Relaxed structures from a DFT study of interstitial P in MgF2 (P42/mnm)

They can include metastable forms and reference structures, such as a clean host or a free molecule. Learned potentials proposed many of the starting structures, and made any amorphous part.

A periodic cell (F52Mg26P, charge -3), relaxed in HSE06:
79
Lattice="9.2388 0 -3.0447 0 4.6194 -9.1341 4.6194 9.2388 0" pbc="T T T"
F 8.266 9.979 -10.947
F 8.345 5.516 -10.68
Mg 6.963 6.95 -10.691
Mg 11.538 11.539 -10.625
F 10.152 12.971 -10.636
F 10.234 8.507 -10.367
Mg 9.216 4.603 -9.165
F 7.677 3.341 -9.052
P 2.321 4.622 -9.118
Mg 4.679 4.787 -9.107
F 6.176 6.029 -9.124
F 10.641 5.991 -9.124
F 3.236 7.9 -9.128
F 7.812 7.913 -9.142
Mg 4.63 9.244 -9.136
Mg 9.066 9.532 -9.137
F 6.027 10.588 -9.145
F 10.765 10.62 -9.071
F 8.419 11.463 -9.132
Mg 2.267 6.849 -7.691
Mg 11.488 7.018 -7.684
Mg 6.948 11.691 -7.689
F 5.512 3.748 -7.559
F 8.369 5.58 -7.64
Mg 6.959 6.972 -7.577
F 5.562 8.352 -7.592
F 10.063 8.387 -7.624
F 3.726 10.161 -7.612
F 12.99 10.198 -7.595
Mg 11.532 11.577 -7.587
F 4.137 5.975 -7.376
F 8.137 10.003 -7.354
F 5.092 12.522 -7.407
F 10.611 6.1 -6.171
F 12.284 7.943 -6.166
F 7.851 3.235 -6.089
F 3.209 3.278 -6.057
Mg 4.63 4.685 -6.062
Mg 9.253 4.669 -6.135
F 3.195 7.927 -6.057
Mg 4.63 9.255 -6.088
F 10.646 10.632 -6.092
F 6.215 5.922 -6.013
F 7.885 7.77 -6.012
Mg 9.242 9.2 -6.048
F 6.041 10.604 -6.011
F 10.362 3.871 -4.832
Mg 2.319 2.315 -4.567
Mg 6.966 2.291 -4.594
F 0.874 3.704 -4.596
F 5.505 3.668 -4.587
F 8.437 5.483 -4.555
Mg 11.534 6.892 -4.604
F 5.534 8.266 -4.598
F 12.982 10.117 -4.624
F 3.725 5.602 -4.539
Mg 7.01 6.85 -4.497
F 10.126 8.287 -4.543
F 8.384 10.165 -4.543
F 6.199 1.29 -3.128
F 1.43 1.35 -3.079
F 10.08 2.402 -3.054
F 7.732 3.248 -3.111
F 3.218 3.265 -3.126
F 6.063 5.941 -3.079
F 12.317 7.838 -3.061
F 7.857 7.877 -3.057
Mg 4.628 9.183 -3.076
Mg 9.433 4.332 -3.046
Mg 4.63 4.612 -3.05
F 10.684 5.954 -3.037
Mg 9.283 9.265 -3.019
F 5.125 7.896 -1.76
F 4.16 1.343 -1.735
F 5.534 3.707 -1.526
F 3.699 5.518 -1.545
Mg 2.309 2.177 -1.445
Mg 6.992 7.025 -1.446
Mg 4.576 9.078 -0.031

A periodic cell (F52Mg26P, charge +5), relaxed in DD-RSH-CAM:
79
Lattice="9.2388 0 -3.0447 0 4.6194 -9.1341 4.6194 9.2388 0" pbc="T T T"
F 8.56 6.03 -11.072
F 9.91 7.809 -11.059
F 9.964 12.671 -10.807
F 8.418 10.272 -10.667
Mg 6.632 6.995 -10.579
Mg 11.537 11.519 -10.592
F 6.058 5.898 -9.173
F 7.724 7.893 -9.249
F 10.7 10.518 -9.172
F 12.429 12.504 -9.172
Mg 4.686 4.446 -9.115
F 1.278 6.003 -9.142
F 3.166 7.765 -9.119
Mg 4.587 9.15 -9.12
Mg 9.138 9.301 -9.081
F 6.027 10.697 -9.116
Mg 4.729 12.087 -9.055
F 7.785 12.443 -9.13
Mg 9.391 4.504 -9.047
F 3.912 10.414 -7.76
F 3.787 5.425 -7.671
F 8.373 5.565 -7.747
Mg 6.924 6.915 -7.659
F 10.034 8.27 -7.659
F 5.501 3.558 -7.586
Mg 11.508 6.989 -7.611
F 5.443 8.296 -7.637
F 8.351 10.153 -7.578
F 13.059 10.201 -7.574
Mg 11.584 11.482 -7.621
Mg 2.63 6.854 -7.473
Mg 7.106 11.575 -7.484
F 5.528 12.831 -7.542
Mg 9.08 4.729 -6.178
F 1.477 6 -6.16
F 6.024 5.955 -6.198
Mg 4.617 4.616 -6.093
F 10.662 5.967 -6.06
F 7.753 7.821 -6.127
F 3.172 7.995 -6.097
F 12.392 7.953 -6.059
Mg 9.168 9.154 -6.102
Mg 4.685 9.317 -6.088
F 10.681 10.475 -6.089
F 6.101 10.65 -6.06
F 7.756 3.233 -6.025
F 3.211 3.276 -5.988
Mg 6.605 2.377 -4.712
Mg 6.749 6.895 -4.702
F 8.329 5.646 -4.638
F 3.731 5.672 -4.601
Mg 11.557 6.947 -4.639
F 5.502 8.316 -4.613
F 8.411 10.174 -4.552
Mg 2.308 2.317 -4.527
F 5.447 3.805 -4.516
F 0.86 3.667 -4.435
F 9.94 8.05 -4.42
F 8.562 1.425 -4.171
F 9.913 3.204 -4.155
F 6.066 1.465 -3.067
Mg 4.547 4.784 -3.072
F 10.873 5.904 -3.066
F 6.064 6.029 -3.057
Mg 9.132 6.403 -3.128
F 7.819 7.78 -3.071
Mg 4.716 9.169 -3.11
Mg 9.264 9.322 -3.068
P 9.232 2.309 -3.048
F 7.951 3.237 -3.041
F 3.177 3.33 -3.014
F 12.222 7.941 -3.031
F 1.51 1.338 -2.937
Mg 2.602 2.236 -1.607
F 5.372 3.754 -1.561
F 3.862 0.857 -1.491
Mg 6.926 6.924 -1.528
F 5.436 8.203 -1.522
F 3.885 5.789 -1.388

A periodic cell (F52Mg26P, charge +4, net moment 1 μB), relaxed in DD-RSH-CAM:
79
Lattice="9.2388 0 -3.0447 0 4.6194 -9.1341 4.6194 9.2388 0" pbc="T T T"
F 10.035 7.951 -11.157
F 10.117 12.798 -10.693
Mg 11.559 11.49 -10.602
F 8.17 5.456 -10.54
Mg 6.766 6.804 -10.524
F 8.265 10.171 -10.515
F 1.402 6.052 -9.291
F 10.675 6.121 -9.205
F 3.246 7.74 -9.157
F 7.796 7.835 -9.196
Mg 4.592 9.226 -9.151
F 10.622 10.514 -9.178
Mg 4.689 4.463 -9.108
Mg 9.213 4.673 -9.13
F 5.913 5.99 -9.059
F 5.772 10.987 -9.109
F 7.767 12.442 -9.122
F 12.451 12.399 -9.141
Mg 9.136 9.246 -8.996
Mg 4.859 12.776 -9.03
F 3.713 5.392 -7.653
F 8.276 5.586 -7.69
F 5.518 8.391 -7.661
F 3.725 10.158 -7.652
F 5.505 3.593 -7.579
Mg 6.883 6.965 -7.636
Mg 11.529 6.96 -7.601
F 10.081 8.293 -7.596
F 13.004 10.177 -7.599
Mg 11.554 11.487 -7.645
Mg 2.625 6.89 -7.493
F 8.294 10.127 -7.548
Mg 7.064 11.576 -7.468
F 1.048 3.738 -7.421
Mg 9.094 4.694 -6.251
F 5.945 6.033 -6.176
F 7.779 3.21 -6.071
Mg 4.608 4.622 -6.089
F 10.623 5.963 -6.072
F 7.775 7.825 -6.102
F 3.241 7.926 -6.061
Mg 9.191 9.17 -6.051
Mg 4.655 9.319 -6.121
F 10.655 10.534 -6.108
F 6.061 10.67 -6.064
F 3.29 3.202 -5.986
Mg 6.647 2.375 -4.708
F 8.254 5.547 -4.724
Mg 6.765 6.924 -4.705
Mg 2.29 2.341 -4.554
F 3.725 5.612 -4.578
Mg 11.562 6.892 -4.643
F 5.55 8.369 -4.614
F 0.858 3.743 -4.545
F 5.517 3.831 -4.54
F 10.106 8.214 -4.548
F 8.372 10.116 -4.497
F 8.57 1.465 -4.284
F 9.945 3.284 -4.264
Mg 4.693 9.232 -3.17
F 6.085 1.467 -3.09
P 9.3 2.402 -3.143
F 3.242 3.272 -3.067
F 7.983 3.347 -3.122
Mg 4.599 4.71 -3.061
Mg 8.932 5.921 -3.066
F 10.731 5.957 -3.069
F 7.992 7.593 -3.05
F 12.345 7.773 -3.07
Mg 9.365 9.225 -3.072
F 1.474 1.417 -2.982
F 6.085 6.048 -3.044
F 3.22 7.909 -3.009
Mg 2.688 2.203 -1.646
F 5.533 8.383 -1.617
F 3.843 0.763 -1.541
F 5.521 3.726 -1.535
F 3.745 5.552 -1.523
Mg 6.881 6.955 -1.499

A periodic cell (F52Mg26P, charge +3), relaxed in DD-RSH-CAM:
79
Lattice="9.2388 0 -3.0447 0 4.6194 -9.1341 4.6194 9.2388 0" pbc="T T T"
F 8.287 5.524 -10.731
F 10.131 12.932 -10.707
Mg 7.057 7.054 -10.58
F 10.16 8.455 -10.617
F 8.261 10.114 -10.585
Mg 11.547 11.519 -10.646
Mg 4.62 4.559 -9.203
Mg 9.219 4.668 -9.193
F 5.989 6.037 -9.232
F 10.614 6.065 -9.182
F 12.478 12.486 -9.194
F 3.189 7.814 -9.146
Mg 4.59 9.211 -9.067
Mg 9.245 9.304 -9.069
F 5.973 10.597 -9.097
F 10.636 10.721 -9.056
F 7.823 12.397 -9.148
Mg 4.594 13.693 -9.124
F 7.835 7.868 -9.046
F 3.55 5.556 -7.848
F 8.243 5.517 -7.677
Mg 11.68 11.661 -7.681
F 0.913 3.733 -7.625
Mg 6.804 6.861 -7.641
Mg 11.504 6.936 -7.635
Mg 2.222 7.029 -7.633
F 5.478 8.298 -7.596
F 10.135 8.364 -7.553
F 3.658 10.095 -7.571
F 12.89 10.088 -7.56
Mg 6.882 11.516 -7.613
F 5.487 3.735 -7.549
F 8.317 10.124 -7.498
Mg 4.317 4.804 -6.312
F 8.102 3.126 -6.157
Mg 9.21 4.79 -6.174
F 3.123 3.262 -6.136
F 5.854 5.943 -6.122
F 10.615 6.074 -6.095
F 7.701 7.626 -6.078
F 3.218 7.763 -6.087
Mg 8.996 8.954 -6.112
Mg 4.577 9.213 -6.076
F 5.965 10.649 -6.052
F 10.493 10.809 -5.744
Mg 2.144 2.376 -4.577
P 5.254 2.405 -4.574
Mg 8.88 2.379 -4.56
F 6.269 3.554 -4.576
F 0.893 3.83 -4.6
F 10.124 3.788 -4.57
F 3.695 5.413 -4.584
F 8.258 5.456 -4.574
Mg 6.764 6.773 -4.578
F 5.506 8.293 -4.582
F 10.067 8.317 -4.597
F 12.904 9.893 -4.596
Mg 11.499 6.957 -4.543
F 8.217 9.967 -4.535
F 5.896 1.553 -3.429
F 7.712 7.616 -3.061
F 3.233 7.691 -3.054
Mg 4.596 9.055 -3.077
F 8.094 3.144 -2.978
F 3.122 3.256 -3.029
Mg 9.219 4.784 -2.963
F 5.884 5.941 -3.031
F 10.556 6.12 -3.033
F 12.415 7.789 -3.029
Mg 9.05 8.901 -3.047
F 1.186 1.539 -2.897
Mg 4.37 4.795 -2.881
F 3.711 0.82 -1.647
F 5.472 3.685 -1.624
Mg 2.47 2.28 -1.52
Mg 6.848 6.836 -1.479
F 5.532 8.271 -1.526
F 3.593 5.523 -1.362
F 1.141 1.558 -0.225

A periodic cell (F52Mg26P, net moment 1 μB), relaxed in DD-RSH-CAM:
79
Lattice="9.2388 0 -3.0447 0 4.6194 -9.1341 4.6194 9.2388 0" pbc="T T T"
F 8.375 5.512 -10.668
F 10.163 8.319 -10.67
Mg 11.591 11.53 -10.654
Mg 7.049 6.998 -10.631
F 8.289 10.033 -10.624
F 10.367 13.072 -10.609
Mg 4.628 4.588 -9.174
Mg 9.254 4.592 -9.15
F 1.401 5.961 -9.181
F 6.079 6.035 -9.166
F 10.636 5.997 -9.156
F 10.658 10.628 -9.17
F 3.174 7.769 -9.135
F 7.895 7.827 -9.108
Mg 4.559 9.117 -9.117
Mg 9.293 9.214 -9.121
F 7.78 12.341 -9.146
F 12.521 12.388 -9.132
Mg 4.62 13.804 -9.136
F 5.952 10.493 -8.995
F 5.502 3.632 -7.678
F 3.672 5.433 -7.662
F 8.364 5.496 -7.635
Mg 2.282 6.858 -7.637
Mg 6.957 6.894 -7.645
F 5.494 8.242 -7.624
F 10.183 8.314 -7.609
F 3.678 10.064 -7.62
F 8.358 10.098 -7.605
F 12.966 10.05 -7.642
Mg 6.924 11.479 -7.582
Mg 11.586 11.504 -7.648
F 5.525 12.898 -7.614
F 5.967 5.856 -6.276
F 7.896 3.207 -6.171
Mg 4.564 4.493 -6.163
F 3.177 3.149 -6.102
Mg 9.3 4.59 -6.127
F 10.658 6.024 -6.092
F 3.169 7.768 -6.146
F 7.802 7.755 -6.1
Mg 4.588 9.143 -6.121
Mg 9.277 9.215 -6.089
F 10.715 10.657 -6.128
F 6.034 10.539 -6.047
Mg 6.669 6.56 -4.7
F 5.349 8.052 -4.702
Mg 2.282 2.262 -4.561
Mg 7.062 2.363 -4.648
F 5.556 3.696 -4.626
F 0.969 3.752 -4.621
F 3.699 5.428 -4.619
F 8.272 5.396 -4.629
Mg 2.334 6.887 -4.59
Mg 11.605 6.913 -4.591
F 10.396 8.46 -4.648
F 12.975 10.084 -4.579
F 8.53 10.278 -4.614
F 10.215 3.793 -4.545
F 6.859 9.096 -3.204
F 6.241 1.6 -3.066
F 3.206 3.135 -3.056
F 7.943 3.235 -3.069
Mg 4.549 4.486 -3.067
Mg 9.275 4.624 -3.051
F 3.274 7.751 -3.08
P 7.941 7.912 -3.089
Mg 4.662 9.178 -3.068
Mg 9.678 9.477 -3.064
F 1.115 1.724 -3.03
F 5.883 5.826 -3.037
F 10.586 6.094 -3.049
F 12.475 7.78 -3.034
F 3.843 1.003 -1.521
Mg 2.274 2.293 -1.536
F 5.539 3.686 -1.507
F 3.684 5.429 -1.506
F 5.417 8.148 -1.459
Mg 6.707 6.617 -1.406

A periodic cell (F52Mg26P, charge -1), relaxed in DD-RSH-CAM:
79
Lattice="9.2388 0 -3.0447 0 4.6194 -9.1341 4.6194 9.2388 0" pbc="T T T"
F 8.368 5.505 -10.669
F 10.162 8.307 -10.669
Mg 11.575 11.529 -10.652
Mg 7.023 6.977 -10.644
F 8.294 9.986 -10.593
F 10.407 13.087 -10.59
Mg 4.586 4.553 -9.205
Mg 9.252 4.588 -9.153
F 1.402 5.962 -9.177
F 6.069 6.018 -9.174
F 10.633 6 -9.162
F 10.657 10.615 -9.166
F 3.169 7.796 -9.122
F 7.894 7.793 -9.129
Mg 4.571 9.137 -9.134
Mg 9.284 9.191 -9.108
F 12.528 12.368 -9.127
Mg 4.607 13.803 -9.133
F 5.973 10.505 -9.009
F 7.798 12.358 -9.008
F 5.518 3.644 -7.679
F 3.688 5.454 -7.658
Mg 6.938 6.861 -7.676
F 8.356 5.46 -7.644
Mg 2.285 6.862 -7.641
F 5.482 8.244 -7.643
F 10.194 8.306 -7.608
F 3.687 10.075 -7.622
F 8.358 10.082 -7.593
F 12.971 10.05 -7.64
Mg 6.92 11.464 -7.554
Mg 11.582 11.491 -7.645
F 5.508 12.892 -7.604
F 5.984 5.865 -6.255
F 7.887 3.188 -6.173
Mg 4.579 4.5 -6.163
F 3.159 7.776 -6.152
F 7.826 7.754 -6.248
F 3.171 3.162 -6.092
Mg 9.315 4.551 -6.123
F 10.663 6.016 -6.099
Mg 4.582 9.144 -6.126
Mg 9.243 9.171 -6.056
F 10.706 10.643 -6.142
F 6.027 10.541 -6.04
Mg 7.042 2.331 -4.656
F 8.285 5.338 -4.658
Mg 6.773 6.647 -4.721
F 5.334 8.063 -4.739
F 10.444 8.478 -4.662
F 5.541 3.663 -4.634
F 0.985 3.766 -4.642
F 3.69 5.424 -4.629
Mg 2.343 6.886 -4.589
Mg 11.606 6.917 -4.592
F 12.981 10.083 -4.584
F 8.533 10.329 -4.639
Mg 2.288 2.248 -4.54
F 10.237 3.811 -4.51
F 6.767 9.193 -3.159
F 6.223 1.559 -3.072
F 3.211 3.155 -3.055
F 7.931 3.209 -3.074
Mg 4.57 4.502 -3.078
F 3.291 7.741 -3.088
P 7.902 7.914 -3.086
Mg 4.731 9.161 -3.072
Mg 9.624 9.437 -3.063
F 1.064 1.848 -3.022
Mg 9.248 4.636 -3.046
F 5.9 5.808 -3.049
F 10.596 6.082 -3.043
F 12.468 7.772 -3.022
F 3.86 1.084 -1.484
Mg 2.28 2.3 -1.536
F 5.527 3.667 -1.511
F 3.681 5.433 -1.511
Mg 6.783 6.699 -1.396
F 5.366 8.137 -1.416

A periodic cell (F52Mg26P, charge -2, net moment 1 μB), relaxed in DD-RSH-CAM:
79
Lattice="9.2388 0 -3.0447 0 4.6194 -9.1341 4.6194 9.2388 0" pbc="T T T"
F 10.223 7.103 -12.09
F 8.232 9.877 -10.969
F 8.341 5.503 -10.675
Mg 6.979 6.969 -10.698
Mg 11.519 11.519 -10.618
F 10.157 12.984 -10.641
F 10.265 8.61 -10.347
F 10.645 6.044 -9.156
F 8.275 11.385 -9.227
F 7.704 3.306 -9.065
P 2.32 4.624 -9.132
Mg 9.207 4.62 -9.134
Mg 4.73 4.823 -9.144
F 6.149 6.096 -9.126
F 3.294 7.893 -9.123
F 7.826 7.917 -9.14
Mg 4.629 9.243 -9.136
Mg 9.074 9.535 -9.127
F 5.964 10.594 -9.149
Mg 4.53 13.663 -9.128
F 10.696 10.701 -9.049
Mg 6.93 11.599 -7.678
F 5.501 3.792 -7.595
F 8.353 5.574 -7.635
Mg 6.977 7.004 -7.587
Mg 11.502 6.996 -7.645
Mg 2.297 7.086 -7.586
F 5.553 8.365 -7.586
F 10.102 8.38 -7.589
F 3.713 10.144 -7.589
F 12.99 10.185 -7.584
Mg 11.535 11.592 -7.584
F 3.953 5.895 -7.367
F 8.201 10.017 -7.37
F 5.156 12.603 -7.379
F 10.613 6.084 -6.155
F 7.836 3.225 -6.092
F 3.196 3.261 -6.09
Mg 4.624 4.682 -6.068
Mg 9.236 4.669 -6.133
F 6.144 5.998 -6.06
F 12.353 7.87 -6.122
Mg 4.646 9.272 -6.07
F 10.661 10.643 -6.089
F 7.884 7.785 -6.027
F 3.214 7.936 -6.01
Mg 9.261 9.2 -6.049
F 6.051 10.615 -6.023
F 10.297 3.851 -4.812
Mg 2.319 2.314 -4.568
Mg 6.962 2.276 -4.597
F 0.876 3.727 -4.585
F 5.507 3.683 -4.597
F 8.395 5.488 -4.593
Mg 11.52 6.864 -4.595
F 5.544 8.305 -4.591
F 8.383 10.141 -4.552
F 12.995 10.076 -4.587
F 3.714 5.563 -4.546
Mg 6.995 6.872 -4.537
F 10.145 8.294 -4.547
F 6.173 1.323 -3.116
F 7.801 3.167 -3.133
F 3.207 3.253 -3.114
Mg 9.423 4.333 -3.054
Mg 4.612 4.595 -3.066
F 6.044 5.933 -3.126
F 12.349 7.772 -3.056
Mg 4.635 9.186 -3.069
F 1.442 1.368 -3.046
F 10.671 5.951 -3.041
F 7.852 7.824 -3.025
Mg 9.291 9.248 -3.048
F 4.101 1.264 -1.758
F 5.305 7.974 -1.769
F 3.706 5.503 -1.551
Mg 6.961 6.782 -1.551
Mg 2.329 2.269 -1.459
F 5.546 3.724 -1.548

A periodic cell (F52Mg26P, charge -3), relaxed in DD-RSH-CAM:
79
Lattice="9.2388 0 -3.0447 0 4.6194 -9.1341 4.6194 9.2388 0" pbc="T T T"
F 8.268 9.941 -10.974
F 8.342 5.498 -10.684
Mg 6.97 6.954 -10.697
Mg 11.528 11.534 -10.619
F 10.156 12.99 -10.633
F 10.228 8.542 -10.344
Mg 9.212 4.605 -9.157
F 8.322 11.387 -9.157
F 7.686 3.316 -9.05
P 2.324 4.624 -9.13
Mg 4.686 4.842 -9.108
F 10.628 6.027 -9.116
F 6.166 6.071 -9.127
F 3.281 7.883 -9.128
F 7.805 7.907 -9.139
Mg 4.629 9.243 -9.136
Mg 9.053 9.539 -9.143
F 5.976 10.603 -9.143
F 10.721 10.675 -9.067
Mg 2.288 6.867 -7.677
Mg 11.489 7.018 -7.675
Mg 6.939 11.671 -7.686
F 5.513 3.771 -7.573
F 8.356 5.571 -7.641
Mg 6.962 6.985 -7.574
F 5.56 8.364 -7.586
F 10.076 8.393 -7.601
F 3.715 10.146 -7.599
F 12.973 10.181 -7.596
Mg 11.525 11.584 -7.585
F 5.098 12.539 -7.374
F 4.136 5.958 -7.345
F 8.169 9.999 -7.337
F 10.614 6.099 -6.167
F 12.293 7.907 -6.162
F 3.22 3.248 -6.052
F 7.845 3.222 -6.094
Mg 4.641 4.679 -6.057
Mg 9.25 4.673 -6.142
Mg 4.63 9.255 -6.079
F 10.653 10.645 -6.088
F 6.205 5.96 -6.019
F 7.883 7.769 -6.015
F 3.2 7.92 -6.041
Mg 9.248 9.194 -6.04
F 6.038 10.606 -6.001
F 10.329 3.869 -4.844
Mg 2.32 2.314 -4.568
Mg 6.972 2.282 -4.598
F 0.874 3.726 -4.595
F 5.525 3.687 -4.585
F 8.42 5.475 -4.583
Mg 11.534 6.882 -4.608
F 5.531 8.294 -4.593
F 12.985 10.097 -4.607
F 3.726 5.574 -4.544
Mg 7.008 6.851 -4.505
F 10.14 8.296 -4.541
F 8.384 10.141 -4.543
F 6.19 1.314 -3.131
F 1.418 1.381 -3.083
F 7.777 3.192 -3.116
F 3.221 3.262 -3.135
Mg 4.628 4.614 -3.058
F 6.058 5.948 -3.095
F 7.868 7.842 -3.063
F 12.332 7.797 -3.056
Mg 4.617 9.189 -3.079
F 10.176 2.487 -3.028
Mg 9.442 4.333 -3.041
F 10.693 5.96 -3.043
Mg 9.285 9.262 -3.025
F 4.155 1.326 -1.764
F 5.127 7.911 -1.792
F 3.697 5.503 -1.55
Mg 2.32 2.193 -1.45
F 5.542 3.721 -1.538
Mg 6.97 7.001 -1.458
Mg 4.576 9.024 -0.029

A periodic cell (F52Mg26P, charge +2, net moment 1 μB), relaxed in HSE06:
79
Lattice="9.2388 0 -3.0447 0 4.6194 -9.1341 4.6194 9.2388 0" pbc="T T T"
Mg 6.836 6.958 -10.682
F 9.988 7.988 -10.666
F 8.333 10.065 -10.69
Mg 11.488 11.446 -10.686
F 10.195 12.93 -10.728
F 8.166 5.443 -10.635
Mg 4.693 4.437 -9.209
F 3.402 7.833 -9.216
F 7.83 7.816 -9.171
Mg 4.616 9.418 -9.244
F 10.608 10.551 -9.17
F 6.028 10.697 -9.152
F 7.905 12.347 -9.181
F 12.434 12.308 -9.17
Mg 9.106 4.486 -9.134
Mg 9.132 9.296 -9.062
F 5.804 6.163 -9.026
F 10.367 6.212 -8.898
F 3.754 5.186 -7.652
F 5.629 3.656 -7.649
F 0.885 3.753 -7.647
F 8.204 5.405 -7.643
P 1.475 6.495 -7.636
Mg 7.067 6.943 -7.63
Mg 4.15 7.009 -7.624
F 5.521 8.382 -7.639
F 10.17 8.411 -7.611
F 3.682 10.085 -7.637
F 8.253 10.128 -7.567
F 12.93 10.123 -7.556
Mg 11.549 11.467 -7.597
Mg 6.935 11.59 -7.63
F 5.783 6.179 -6.273
Mg 9.245 4.591 -6.15
F 3.247 3.166 -6.094
F 7.873 3.159 -6.09
Mg 4.699 4.439 -6.08
F 10.592 6.057 -6.145
F 7.841 7.825 -6.111
Mg 9.233 9.248 -6.063
F 5.989 10.73 -6.126
F 10.584 10.666 -6.074
F 3.39 7.846 -6.05
Mg 4.632 9.406 -6.029
F 3.695 5.518 -4.675
F 8.205 5.522 -4.704
Mg 2.31 2.31 -4.588
Mg 6.926 2.277 -4.574
F 0.92 3.724 -4.629
F 5.615 3.752 -4.553
F 10.191 3.81 -4.608
Mg 11.467 6.901 -4.593
Mg 6.889 6.988 -4.598
F 10.127 8.325 -4.563
F 5.574 8.423 -4.574
F 8.279 10.12 -4.566
F 12.86 10.068 -4.565
Mg 2.376 7.016 -4.516
Mg 9.089 4.677 -3.198
F 3.271 3.238 -3.12
F 7.846 3.177 -3.058
Mg 4.614 4.673 -3.108
F 10.577 5.93 -3.056
F 5.993 6.075 -3.093
F 12.42 7.701 -3.055
F 7.862 7.797 -3.062
Mg 13.689 9.128 -3.081
Mg 9.205 9.244 -3.061
F 5.951 1.429 -3.04
F 1.398 1.458 -3.046
F 3.261 7.831 -3.005
Mg 4.654 9.255 -3.008
Mg 2.389 2.402 -1.614
F 5.556 3.816 -1.559
F 3.654 5.543 -1.608
Mg 6.933 6.927 -1.563
F 3.682 0.871 -1.479
F 5.562 8.365 -1.479
F 1.143 1.626 -0.257

A periodic cell (F52Mg26P, charge +1), relaxed in HSE06:
79
Lattice="9.2388 0 -3.0447 0 4.6194 -9.1341 4.6194 9.2388 0" pbc="T T T"
P 10.469 6.511 -10.683
Mg 6.857 6.899 -10.685
F 10.003 8.232 -10.668
F 8.319 10.128 -10.682
Mg 11.519 11.468 -10.674
F 10.154 12.888 -10.727
F 7.911 5.222 -10.644
F 3.361 7.931 -9.358
Mg 4.664 9.403 -9.262
Mg 4.708 4.509 -9.205
Mg 9.091 4.54 -9.155
F 10.623 10.559 -9.16
F 7.877 12.443 -9.174
F 5.915 6.083 -9.118
F 7.812 7.81 -9.147
Mg 9.145 9.28 -9.089
F 6.072 10.67 -9.128
F 12.472 12.282 -9.146
F 10.467 6.074 -8.812
F 5.608 3.638 -7.654
F 0.901 3.744 -7.63
F 3.895 5.36 -7.638
F 8.214 5.429 -7.63
Mg 6.956 6.895 -7.628
Mg 3.605 7.194 -7.637
F 5.344 8.208 -7.626
F 10.142 8.375 -7.615
F 3.7 10.044 -7.633
F 8.294 10.168 -7.596
Mg 11.553 11.472 -7.598
Mg 6.965 11.622 -7.637
F 12.972 10.161 -7.539
F 6.04 10.691 -6.157
F 3.253 3.229 -6.111
F 7.848 3.183 -6.083
Mg 4.724 4.514 -6.087
Mg 9.238 4.598 -6.14
F 10.618 6.03 -6.094
F 5.972 6.061 -6.119
F 7.804 7.857 -6.148
Mg 9.227 9.239 -6.087
F 10.603 10.64 -6.086
Mg 4.667 9.391 -5.997
F 3.346 7.933 -5.918
Mg 2.319 2.334 -4.617
Mg 6.926 2.279 -4.58
F 0.879 3.689 -4.622
F 5.597 3.725 -4.562
F 10.16 3.759 -4.605
F 3.741 5.545 -4.64
F 8.281 5.539 -4.646
Mg 11.503 6.907 -4.574
Mg 6.921 6.966 -4.598
F 10.124 8.312 -4.575
F 5.586 8.398 -4.559
F 8.297 10.139 -4.594
F 12.857 10.074 -4.566
Mg 2.359 6.988 -4.488
F 1.421 1.431 -3.103
F 5.934 1.442 -3.084
F 3.258 3.259 -3.141
Mg 4.644 4.66 -3.106
Mg 9.138 4.657 -3.144
F 10.616 5.939 -3.052
F 6.034 6.052 -3.079
F 12.465 7.687 -3.054
F 7.847 7.835 -3.067
Mg 9.218 9.245 -3.076
F 7.866 3.153 -3.047
F 3.236 7.852 -3.001
Mg 4.656 9.246 -2.999
Mg 13.709 9.186 -3.044
Mg 2.373 2.376 -1.654
F 5.59 3.793 -1.568
F 3.723 5.578 -1.618
Mg 6.937 6.956 -1.557
F 3.733 0.904 -1.524
F 5.514 8.31 -1.491
F 1.273 1.438 -0.382

A periodic cell (F52Mg26P, charge +2, net moment 1 μB), relaxed in DD-RSH-CAM:
79
Lattice="9.2388 0 -3.0447 0 4.6194 -9.1341 4.6194 9.2388 0" pbc="T T T"
Mg 6.834 6.966 -10.686
F 9.974 7.903 -10.667
F 8.348 10.051 -10.685
Mg 11.484 11.446 -10.686
F 10.175 12.918 -10.713
F 8.156 5.441 -10.636
Mg 4.681 4.429 -9.202
F 3.451 7.818 -9.228
F 7.825 7.814 -9.162
Mg 4.625 9.409 -9.246
F 10.602 10.547 -9.175
F 6.023 10.699 -9.157
F 12.414 12.31 -9.167
F 7.874 12.356 -9.172
Mg 9.086 4.477 -9.14
F 5.819 6.166 -9.014
Mg 9.121 9.307 -9.042
F 10.382 6.259 -8.926
F 3.823 5.196 -7.65
F 5.613 3.616 -7.649
F 0.85 3.737 -7.646
F 8.238 5.42 -7.649
P 1.482 6.481 -7.641
Mg 7.071 6.928 -7.63
Mg 4.176 7.007 -7.626
F 5.506 8.373 -7.641
F 10.154 8.419 -7.611
F 3.697 10.094 -7.638
F 8.253 10.131 -7.563
F 12.942 10.129 -7.567
Mg 11.549 11.463 -7.596
Mg 6.919 11.582 -7.626
F 5.797 6.178 -6.292
Mg 9.243 4.597 -6.152
F 3.231 3.166 -6.102
F 7.857 3.165 -6.092
Mg 4.688 4.434 -6.087
F 10.611 6.056 -6.14
F 7.83 7.822 -6.115
Mg 9.234 9.252 -6.058
F 5.994 10.723 -6.118
F 10.603 10.654 -6.075
F 3.444 7.827 -6.04
Mg 4.642 9.396 -6.028
F 3.706 5.508 -4.663
F 8.217 5.536 -4.702
Mg 2.311 2.314 -4.585
Mg 6.924 2.279 -4.577
F 0.897 3.727 -4.634
F 5.59 3.739 -4.565
F 10.168 3.817 -4.609
Mg 11.471 6.902 -4.598
Mg 6.892 7.006 -4.591
F 10.12 8.328 -4.562
F 5.575 8.434 -4.562
F 8.295 10.123 -4.564
F 12.876 10.077 -4.558
Mg 2.379 7.012 -4.514
Mg 9.078 4.692 -3.209
F 3.257 3.243 -3.115
F 7.834 3.19 -3.065
Mg 4.619 4.672 -3.11
F 10.572 5.936 -3.058
F 6.008 6.078 -3.093
F 12.393 7.706 -3.057
F 7.846 7.806 -3.053
Mg 13.667 9.116 -3.076
Mg 9.211 9.243 -3.058
F 5.967 1.432 -3.041
F 1.41 1.464 -3.046
F 3.244 7.838 -3.013
Mg 4.647 9.264 -3.011
Mg 2.394 2.402 -1.619
F 5.559 3.823 -1.571
F 3.672 5.545 -1.601
Mg 6.923 6.938 -1.561
F 3.698 0.866 -1.488
F 5.529 8.368 -1.48
F 1.156 1.676 -0.231
